Relaxed structures: ReSSe

In ReSSe, every Re atom was replaced by Mo or W. Each began in the structure of ReSSe, and the atoms and the lattice relaxed within its symmetry.

WSSe (P-6m2), held on the lattice of ReSSe, relaxed in PBE+D3(BJ):
{"group": "P-6m2", "cell": {"a": 3.157, "c": 12.378}, "sites": [["S", "2g", 0, 0, 0.127], ["Se", "2h", "1/3", "2/3", 0.3603], ["W", "1b", 0, 0, 0.5], ["W", "1c", "1/3", "2/3", 0]]}
